Relaxed structures: Cd3Zn2Se3Te2

In Cd3Zn2Se3Te2, a fraction x of the Zn atoms was replaced by Hg. Every composition used one cell of 10 atoms with 2 of these sites, and the atoms and the lattice relaxed.

Cd3Zn2Se3Te2 (Cm), relaxed in N12 (VASP):
{"group": "Cm", "cell": {"a": 22.432, "b": 4.301, "c": 6.075, "beta": 105.46}, "sites": [["Cd", "2a", 0.1003, 0.5, 0.6218], ["Cd", "2a", 0.2052, 0, 0.1914], ["Cd", "2a", 0.307, 0.5, 0.7934], ["Se", "2a", 0.206, 0.5, 0.9409], ["Se", "2a", 0.3063, 0, 0.5369], ["Se", "2a", 0.4005, 0.5, 0.1728], ["Te", "2a", 0.0959, 0, 0.3296], ["Te", "2a", 0.4909, 0, 0.7622], ["Zn", "2a", 0.398, 0, 0.3895], ["Zn", "2a", 0.4898, 0.5, 0.0117]]}

Cd3Zn2Se3Te2 (Cm), relaxed in HISS (our DFT code):
{"group": "Cm", "cell": {"a": 22.469, "b": 4.303, "c": 6.086, "beta": 105.43}, "sites": [["Cd", "2a", 0.1007, 0.5, 0.6241], ["Cd", "2a", 0.2053, 0, 0.1912], ["Cd", "2a", 0.3069, 0.5, 0.7924], ["Se", "2a", 0.2063, 0.5, 0.9413], ["Se", "2a", 0.306, 0, 0.5368], ["Se", "2a", 0.4001, 0.5, 0.1712], ["Te", "2a", 0.0962, 0, 0.331], ["Te", "2a", 0.4909, 0, 0.7613], ["Zn", "2a", 0.3977, 0, 0.3881], ["Zn", "2a", 0.49, 0.5, 0.0126]]}

Cd3ZnHgSe3Te2 (Cm), relaxed in PBEsol (our DFT code):
{"group": "Cm", "cell": {"a": 22.722, "b": 4.345, "c": 6.14, "beta": 105.65}, "sites": [["Cd", "2a", 0.104, 0.5, 0.6258], ["Cd", "2a", 0.2081, 0, 0.1938], ["Cd", "2a", 0.3045, 0.5, 0.7911], ["Hg", "2a", 0.49, 0.5, 0.0131], ["Se", "2a", 0.2068, 0.5, 0.9484], ["Se", "2a", 0.3059, 0, 0.5447], ["Se", "2a", 0.3931, 0.5, 0.1758], ["Te", "2a", 0.1024, 0, 0.3436], ["Te", "2a", 0.4915, 0, 0.7295], ["Zn", "2a", 0.3937, 0, 0.3842]]}

Cd3ZnHgSe3Te2 (Cm), relaxed in N12 (VASP):
{"group": "Cm", "cell": {"a": 22.828, "b": 4.368, "c": 6.17, "beta": 105.65}, "sites": [["Cd", "2a", 0.1039, 0.5, 0.624], ["Cd", "2a", 0.2081, 0, 0.1941], ["Cd", "2a", 0.3043, 0.5, 0.7922], ["Hg", "2a", 0.4905, 0.5, 0.012], ["Se", "2a", 0.2064, 0.5, 0.9486], ["Se", "2a", 0.3058, 0, 0.5451], ["Se", "2a", 0.3932, 0.5, 0.1757], ["Te", "2a", 0.1028, 0, 0.3448], ["Te", "2a", 0.4915, 0, 0.7285], ["Zn", "2a", 0.3934, 0, 0.3851]]}

Cd3ZnHgSe3Te2 (Cm), relaxed in HISS (our DFT code):
{"group": "Cm", "cell": {"a": 22.808, "b": 4.364, "c": 6.164, "beta": 105.61}, "sites": [["Cd", "2a", 0.1037, 0.5, 0.6254], ["Cd", "2a", 0.2079, 0, 0.193], ["Cd", "2a", 0.3044, 0.5, 0.7911], ["Hg", "2a", 0.4906, 0.5, 0.0132], ["Se", "2a", 0.2066, 0.5, 0.948], ["Se", "2a", 0.3056, 0, 0.5442], ["Se", "2a", 0.3936, 0.5, 0.174], ["Te", "2a", 0.1023, 0, 0.3441], ["Te", "2a", 0.4915, 0, 0.7322], ["Zn", "2a", 0.3938, 0, 0.3848]]}

Cd3Hg2Se3Te2 (Cm), relaxed in r2SCAN (our DFT code):
{"group": "Cm", "cell": {"a": 23.198, "b": 4.473, "c": 6.295, "beta": 105.69}, "sites": [["Cd", "2a", 0.1067, 0.5, 0.5867], ["Cd", "2a", 0.2058, 0, 0.2203], ["Cd", "2a", 0.2992, 0.5, 0.8164], ["Hg", "2a", 0.3959, 0, 0.4067], ["Hg", "2a", 0.4936, 0.5, 0.9706], ["Se", "2a", 0.206, 0.5, 0.4549], ["Se", "2a", 0.2991, 0, 0.0498], ["Se", "2a", 0.3927, 0.5, 0.644], ["Te", "2a", 0.1031, 0, 0.8533], ["Te", "2a", 0.4978, 0, 0.2475]]}

Cd3Hg2Se3Te2 (Cm), relaxed in N12 (VASP):
{"group": "Cm", "cell": {"a": 23.131, "b": 4.458, "c": 6.283, "beta": 105.68}, "sites": [["Cd", "2a", 0.201, 0, 0.1864], ["Cd", "2a", 0.2945, 0.5, 0.7821], ["Cd", "2a", 0.3931, 0, 0.4119], ["Hg", "2a", 0.0058, 0, 0.0254], ["Hg", "2a", 0.1047, 0.5, 0.5942], ["Se", "2a", 0.1067, 0, 0.3541], ["Se", "2a", 0.2011, 0.5, 0.9516], ["Se", "2a", 0.2944, 0, 0.5466], ["Te", "2a", 0.0018, 0.5, 0.75], ["Te", "2a", 0.3969, 0.5, 0.1476]]}

Cd3Hg2Se3Te2 (Cm), relaxed in HISS (our DFT code):
{"group": "Cm", "cell": {"a": 23.063, "b": 4.443, "c": 6.265, "beta": 105.73}, "sites": [["Cd", "2a", 0.1062, 0.5, 0.5865], ["Cd", "2a", 0.2057, 0, 0.2198], ["Cd", "2a", 0.2997, 0.5, 0.8155], ["Hg", "2a", 0.3958, 0, 0.4063], ["Hg", "2a", 0.4938, 0.5, 0.9721], ["Se", "2a", 0.2058, 0.5, 0.4555], ["Se", "2a", 0.2995, 0, 0.051], ["Se", "2a", 0.3935, 0.5, 0.6436], ["Te", "2a", 0.1027, 0, 0.8534], ["Te", "2a", 0.4974, 0, 0.2463]]}
